Relaxed structures: USbBi

Biaxial strain was applied to USbBi in the (100) plane. Positive strain is tensile. The atoms and the rest of the lattice relaxed, so that the only stress is the imposed one.

USbBi (P4/nmm), spin-polarized, relaxed in PBEsol (VASP):
{"group": "P4/nmm", "origin": 2, "cell": {"a": 4.344, "c": 8.645}, "sites": [["Bi", "2a", 0.25, 0.75, 0], ["Sb", "2c", 0.25, 0.25, 0.3528], ["U", "2c", 0.25, 0.25, 0.7072]]}

USbBi (P4/nmm), +1.2% biaxial strain in the (100) plane, spin-polarized, relaxed in PBEsol (VASP):
{"group": "Pmmn", "origin": 2, "cell": {"a": 4.284, "b": 4.396, "c": 8.749}, "sites": [["Bi", "2a", 0.25, 0.25, 0.0007], ["Sb", "2b", 0.25, 0.75, 0.6454], ["U", "2b", 0.25, 0.75, 0.2923]]}

USbBi (P4/nmm), +2.4% biaxial strain in the (100) plane, spin-polarized, relaxed in PBEsol (VASP):
{"group": "Pmmn", "origin": 2, "cell": {"a": 4.231, "b": 4.448, "c": 8.852}, "sites": [["Bi", "2a", 0.25, 0.25, 0.0012], ["Sb", "2b", 0.25, 0.75, 0.6439], ["U", "2b", 0.25, 0.75, 0.2919]]}

USbBi (P4/nmm), +3.6% biaxial strain in the (100) plane, spin-polarized, relaxed in PBEsol (VASP):
{"group": "Pmmn", "origin": 2, "cell": {"a": 4.182, "b": 4.5, "c": 8.956}, "sites": [["Bi", "2a", 0.25, 0.25, 0.0017], ["Sb", "2b", 0.25, 0.75, 0.6427], ["U", "2b", 0.25, 0.75, 0.2919]]}

USbBi (P4/nmm), +3.6% biaxial strain in the (100) plane, spin-polarized, relaxed in r2SCAN (VASP) (doubtful: the cells may be in different spin or electronic states, so their differences needn't come from the stated change):
{"group": "Pmmn", "origin": 2, "cell": {"a": 4.303, "b": 4.588, "c": 9.341}, "sites": [["Bi", "2a", 0.25, 0.25, 0.999], ["Sb", "2b", 0.25, 0.75, 0.6412], ["U", "2b", 0.25, 0.75, 0.296]]}

USbBi (P4/nmm), +3.6% biaxial strain in the (100) plane, other dimensions held, spin-polarized, relaxed in PBEsol (VASP):
{"group": "Pmmn", "origin": 2, "cell": {"a": 4.344, "b": 4.5, "c": 8.956}, "sites": [["Bi", "2a", 0.25, 0.25, 0.0002], ["Sb", "2b", 0.25, 0.75, 0.6448], ["U", "2b", 0.25, 0.75, 0.2928]]}
